Crystal record: BaPbHf2O6 (Fm-3m)

BaPbHf2O6 was built from SrHfO3 (Pnma) by replacing Sr by Ba, then replacing 50% of the Ba by Pb in an ordered pattern.

How was it computed?
Structure relaxed by HSE06 in the program VASP. Relaxed separately: r2SCAN (VASP) and the machine-learned potential SevenNet-l3i5.

Computing times, on virtual CPUs of a shared Intel Xeon server
Method | k-points | One run
HSE06 (VASP) | 3×3×3 | not given
r2SCAN (VASP) | 6×6×6 | not given
SCAN (GPAW) | 6×6×6 | 4.3 min on 6 CPUs
MGGAC (VASP) | 6×6×6 | not given
DD-r2SCANH (VASP) | 3×3×3 | not given
HSE06+BSE (VASP) | 6×6×6 | not given
SevenNet-l3i5 | n/a | 1 s on 1 CPU
One run is the wall time to compute the 10-atom cell from scratch, at fixed geometry with those k-points, plus any analysis of its bands, orbitals and charges, which differs between methods. One run of DD-r2SCANH (VASP) leaves out the run for its permittivity. Semilocal runs correct the energies, forces and stresses of HSE06 (VASP) for a coarse k-mesh, and a single run's time leaves them out. The time of a method with +BSE in its name includes its semilocal bands and screening, but not the run whose gap it borrows.

A machine-learned potential finds that this structure, once disturbed, distorts and gains at least 12 meV per atom. Spin-orbit coupling is left out of the properties listed below, though the crystal holds Pb. The HSE06 k-mesh is coarse, which can put its gap about 0.05 eV off.

Where are the atoms?
data_BaPbHf2O6
_symmetry_space_group_name_H-M 'Fm-3m'
_symmetry_Int_Tables_number 225
_cell_length_a 8.272
_cell_length_b 8.272
_cell_length_c 8.272
_cell_angle_alpha 90
_cell_angle_beta 90
_cell_angle_gamma 90
loop_
_atom_site_label
_atom_site_fract_x
_atom_site_fract_y
_atom_site_fract_z
O1 0 0.25 0.25
Pb1 0 0 0
Ba1 0 0 0.5
Hf1 0.25 0.25 0.25

What is known of its stability?
At 0 K, PBEsol in the program Quantum ESPRESSO finds it unstable, with imaginary vibration at the zone centre (down to 132i cm⁻¹).

What does the calculation predict?
Band gap (eV): HSE06 gives 4.46, r2SCAN gives 3.60
Formation energy (eV/atom): HSE06 gives −3.096, r2SCAN gives −3.291, SevenNet-l3i5 gives −2.961
Volume per atom (Å³): HSE06 gives 14.15, r2SCAN gives 14.20, SevenNet-l3i5 gives 14.61
Bulk modulus (GPa): HSE06 gives 180, r2SCAN gives 180, SevenNet-l3i5 gives 161

In HSE06 the gap is indirect; the valence edge is mainly O p. Excitons were added by the Bethe-Salpeter equation (HSE06+BSE, in VASP), on r2SCAN bands moved rigidly to the gap of HSE06. The equation's k-mesh and limited bands can put its refractive index 5% off, or 10% near the absorption edge. HSE06's gap is often 1 to 3 eV too narrow in a wide-gap crystal, and about 1 eV in a thin film, which puts the excitons too low by as much, and an index up to 15% too high. In HSE06+BSE, the mean refractive index at 589 nm is 2.36.

What has been measured?
A sample of this composition has been made, with a cell that fits Pm-3m (Ma et al., 2022).